LaCuAs (P-6m2)

LaCuAs was modelled from LaAuAs (P3m1) by replacing Au by Cu.

Method
Our DFT code relaxed the cell in PBEsol, with our DFT code's soft PAW datasets, plane waves to 420 eV, Gaussian smearing of 0.1 eV. A copy was also relaxed with the machine-learned potential SevenNet-0.

Computing times, on virtual CPUs of a shared Intel Xeon server
Method | k-points | One run
PBEsol (our DFT code) | 9×9×9 | 37 s on 1 CPU
r2SCAN (our DFT code) | 9×9×9 | 48 s on 1 CPU
MS-B86bl (VASP) | 9×9×9 | not given
HSE06 (our DFT code) | 7×7×7 | 80 s on 2 CPUs
HISS+SOC (our DFT code) | 7×7×7 | 4.1 min on 6 CPUs
SevenNet-0 | n/a | under 1 s on 1 CPU
One run is the wall time to compute the 3-atom cell from scratch, at fixed geometry with those k-points, plus any analysis of its bands, orbitals and charges, which differs between methods.

The plasma energy is the unscreened one, from the bands' slopes on the Fermi surface, which was sampled on a fine grid of its own, and not on the k-mesh. It is not the plasmon's energy, which is shifted by transitions between bands. Among metals that have been measured, Drude fits to optical data mostly come within 10% of such values for simple and noble metals. They are up to about 40% lower for transition metals and their compounds, and lower still for strongly correlated ones. The mean over directions is a root mean square. The resistivity is only the part that phonons cause in a perfect, ordered crystal, by the Boltzmann equation with harmonic phonons and no thermal expansion. In tests, half of 74 compounds measured 1.1 to 2 times r2SCAN's value, or 1.2 to 2.1 times PBEsol's, in part from their defects. A quarter measured more, carbides often several times as much, and a few about a third less than was computed. With a mean free path under about 3 nm a real metal's resistivity begins to saturate. That is left out, and may be why PBEsol puts titanium's and vanadium's about 25% high. Vanadium's is 60% high in r2SCAN, which makes its coupling too strong. The mean over directions is the inverse of the mean conductivity, and is near a polycrystal's value.

Properties
Property | PBEsol | SevenNet-0
Formation energy (eV/atom) | −0.937 | −0.999
Volume per atom (Å³) | 20.83 | 21.78
Resistivity from phonons at 300 K (mean over directions), in μΩ cm | 75.7 | n/a
Drude plasma energy (mean over directions), in eV | 3.42 | n/a

It has no band gap in PBEsol. It has none in HSE06 or HISS+SOC either.

Stability
At 0 K, PBEsol finds no imaginary vibration in a supercell of 144 atoms, though SevenNet-0 finds a vibration that is very soft or unstable.

Structure
{"space_group": "P-6m2 (No. 187)", "abc_angstrom": [4.136, 4.136, 4.217], "angles": [90, 90, 120], "sites": [["As", "1e", 0.6667, 0.3333, 0], ["La", "1b", 0, 0, 0.5], ["Cu", "1c", 0.3333, 0.6667, 0]]}